Relaxed structures: Ag4Zn

In Ag4Zn, one Ag atom in 24 was replaced by Cu, Cd or Pt. All runs used one cell of 30 atoms, in which the atoms and the lattice relaxed.

Ag4Zn (C2/m), relaxed in PBEsol:
{"group": "C2/m", "cell": {"a": 8.937, "b": 4.03, "c": 6.319, "beta": 134.89}, "sites": [["Ag", "4i", 0.1027, 0.5, 0.4006], ["Ag", "4i", 0.2018, 0, 0.8046], ["Zn", "2a", 0, 0, 0]]}

Cu substituting for Ag in Ag4Zn (C2/m), 1 in 24, relaxed in r2SCAN:
30
Lattice="-3.1741 3.1927 -6.0922 3.1741 -3.1927 -6.0922 -6.3437 -6.3815 0" pbc="T T T"
Ag -5.646 -4.477 -10.184
Zn -3.18 -3.226 -10.173
Ag -0.657 -1.91 -10.144
Zn -6.349 -6.372 -8.121
Ag -3.827 -5.087 -8.093
Ag -1.274 -3.865 -8.115
Ag -7.628 -3.823 -8.106
Ag -5.11 -2.523 -8.103
Ag 1.309 -2.523 -8.136
Ag -2.54 -1.308 -8.116
Ag -4.462 -7.024 -6.092
Ag -1.819 -5.783 -6.092
Ag -5.726 -4.438 -6.092
Ag 0.694 -4.444 -6.092
Zn -3.168 -3.202 -6.092
Zn -9.445 -3.147 -6.092
Cu -7.011 -1.914 -6.092
Ag -0.651 -1.9 -6.092
Ag -4.536 -0.669 -6.092
Ag -1.918 0.647 -6.092
Zn -6.349 -6.372 -4.063
Ag -3.827 -5.087 -4.092
Ag -1.274 -3.865 -4.069
Ag -7.628 -3.823 -4.078
Ag -5.11 -2.523 -4.082
Ag -2.54 -1.308 -4.068
Ag 1.309 -2.523 -4.048
Ag -5.646 -4.477 -2
Zn -3.18 -3.226 -2.011
Ag -0.657 -1.91 -2.04

Cu substituting for Ag in Ag4Zn (C2/m), 1 in 24, relaxed in PBEsol:
30
Lattice="-3.1359 3.1613 -6.0231 3.1359 -3.1613 -6.0231 -6.2836 -6.3351 0" pbc="T T T"
Ag -5.593 -4.444 -10.066
Zn -3.147 -3.195 -10.046
Ag -0.651 -1.896 -10.028
Zn -6.288 -6.326 -8.028
Ag -3.788 -5.051 -8.001
Ag -7.551 -3.799 -8.017
Ag -1.265 -3.829 -8.022
Ag -5.057 -2.511 -8.011
Ag 1.29 -2.504 -8.042
Ag -2.517 -1.294 -8.021
Ag -4.417 -6.971 -6.023
Ag -1.807 -5.739 -6.023
Ag -5.671 -4.41 -6.023
Ag 0.674 -4.407 -6.023
Zn -3.14 -3.176 -6.023
Zn -9.36 -3.14 -6.023
Cu -6.933 -1.918 -6.023
Ag -0.643 -1.884 -6.023
Ag -4.487 -0.664 -6.023
Ag -1.897 0.64 -6.023
Zn -6.288 -6.326 -4.019
Ag -3.788 -5.051 -4.045
Ag -7.551 -3.799 -4.029
Ag -1.265 -3.829 -4.024
Ag -5.057 -2.511 -4.035
Ag 1.29 -2.504 -4.004
Ag -2.517 -1.294 -4.025
Ag -5.593 -4.444 -1.98
Zn -3.147 -3.195 -2
Ag -0.651 -1.896 -2.018

Cd substituting for Ag in Ag4Zn (C2/m), 1 in 24, relaxed in r2SCAN:
30
Lattice="-3.1787 3.2079 -6.0979 3.1787 -3.2079 -6.0979 -6.4201 -6.4789 0" pbc="T T T"
Ag -5.753 -4.556 -10.156
Ag -0.669 -1.924 -10.16
Zn -3.195 -3.193 -10.122
Ag -3.872 -5.17 -8.129
Ag -7.709 -3.937 -8.138
Ag -1.32 -3.885 -8.129
Ag -5.096 -2.587 -8.136
Ag 1.282 -2.557 -8.131
Ag -2.542 -1.302 -8.121
Zn 0.004 -0.005 -8.13
Ag -4.519 -7.141 -6.098
Ag -1.924 -5.793 -6.098
Ag -5.743 -4.575 -6.098
Ag 0.622 -4.522 -6.098
Zn -3.202 -3.236 -6.098
Zn 3.115 -3.247 -6.098
Cd -7.052 -1.981 -6.098
Ag -0.662 -1.921 -6.098
Ag -4.495 -0.676 -6.098
Ag -1.892 0.654 -6.098
Ag -3.872 -5.17 -4.067
Ag -7.709 -3.937 -4.057
Ag -1.32 -3.885 -4.066
Ag -5.096 -2.587 -4.059
Ag 1.282 -2.557 -4.065
Ag -2.542 -1.302 -4.074
Zn 0.004 -0.005 -4.066
Zn -3.195 -3.193 -2.074
Ag -5.753 -4.556 -2.039
Ag -0.669 -1.924 -2.036

Cd substituting for Ag in Ag4Zn (C2/m), 1 in 24, relaxed in PBEsol:
30
Lattice="-3.1448 3.1741 -6.0451 3.1448 -3.1741 -6.0451 -6.3413 -6.4005 0" pbc="T T T"
Ag -5.683 -4.497 -10.069
Ag -0.659 -1.905 -10.072
Zn -3.155 -3.155 -10.033
Ag -3.823 -5.111 -8.059
Ag -7.615 -3.885 -8.068
Ag -1.298 -3.839 -8.059
Ag -5.039 -2.554 -8.066
Ag 1.267 -2.531 -8.061
Ag -2.512 -1.283 -8.051
Zn 0.004 -0.005 -8.059
Ag -4.457 -7.057 -6.045
Ag -1.9 -5.727 -6.045
Ag -5.673 -4.516 -6.045
Ag 0.617 -4.47 -6.045
Zn -3.165 -3.195 -6.045
Zn 3.08 -3.213 -6.045
Cd -6.97 -1.956 -6.045
Ag -0.652 -1.902 -6.045
Ag -4.441 -0.663 -6.045
Ag -1.873 0.648 -6.045
Ag -3.823 -5.111 -4.032
Ag -7.615 -3.885 -4.022
Ag -1.298 -3.839 -4.032
Ag -5.039 -2.554 -4.024
Ag 1.267 -2.531 -4.03
Ag -2.512 -1.283 -4.04
Zn 0.004 -0.005 -4.031
Zn -3.155 -3.155 -2.057
Ag -5.683 -4.497 -2.021
Ag -0.659 -1.905 -2.018

Pt substituting for Ag in Ag4Zn (C2/m), 1 in 24, relaxed in r2SCAN:
30
Lattice="-3.246 3.1706 -6.1647 3.246 -3.1706 -6.1647 -6.3598 -6.2091 0" pbc="T T T"
Zn -3.214 -3.176 -10.382
Ag -5.735 -4.343 -10.27
Ag -0.641 -1.859 -10.289
Ag -3.836 -4.948 -8.223
Ag -1.231 -3.801 -8.231
Ag -7.665 -3.696 -8.212
Ag 1.311 -2.486 -8.225
Ag -5.115 -2.433 -8.209
Ag -2.528 -1.282 -8.249
Zn -0.012 0.004 -8.223
Ag -4.471 -6.858 -6.165
Ag -1.902 -5.578 -6.165
Ag 0.749 -4.393 -6.165
Ag -5.737 -4.315 -6.165
Zn -3.161 -3.123 -6.165
Zn -9.468 -2.973 -6.165
Ag -0.662 -1.876 -6.165
Pt -7.084 -1.725 -6.165
Ag -4.463 -0.627 -6.165
Ag -1.933 0.648 -6.165
Ag -3.836 -4.948 -4.107
Ag -1.231 -3.801 -4.098
Ag -7.665 -3.696 -4.118
Ag 1.311 -2.486 -4.104
Ag -5.115 -2.433 -4.12
Ag -2.528 -1.282 -4.08
Zn -0.012 0.004 -4.106
Ag -5.735 -4.343 -2.059
Ag -0.641 -1.859 -2.04
Zn -3.214 -3.176 -1.948

Pt substituting for Ag in Ag4Zn (C2/m), 1 in 24, relaxed in PBEsol:
30
Lattice="-3.1988 3.145 -6.0836 3.1988 -3.145 -6.0836 -6.2966 -6.189 0" pbc="T T T"
Zn -3.176 -3.152 -10.223
Ag -0.635 -1.852 -10.151
Ag -5.673 -4.331 -10.138
Ag -3.796 -4.937 -8.116
Ag -1.232 -3.773 -8.121
Ag -7.581 -3.692 -8.105
Ag 1.29 -2.474 -8.115
Ag -5.055 -2.435 -8.102
Ag -2.504 -1.269 -8.135
Zn -0.01 0.003 -8.115
Ag -4.425 -6.828 -6.084
Ag -1.882 -5.562 -6.084
Ag 0.717 -4.371 -6.084
Ag -5.675 -4.307 -6.084
Zn -3.132 -3.111 -6.084
Zn -9.39 -2.992 -6.084
Ag -0.652 -1.866 -6.084
Pt -6.994 -1.751 -6.084
Ag -4.417 -0.626 -6.084
Ag -1.907 0.642 -6.084
Ag -3.796 -4.937 -4.052
Ag -7.581 -3.692 -4.063
Ag 1.29 -2.474 -4.052
Ag -5.055 -2.435 -4.065
Zn -0.01 0.003 -4.053
Ag -1.232 -3.773 -4.047
Ag -2.504 -1.269 -4.033
Ag -5.673 -4.331 -2.029
Ag -0.635 -1.852 -2.017
Zn -3.176 -3.152 -1.945
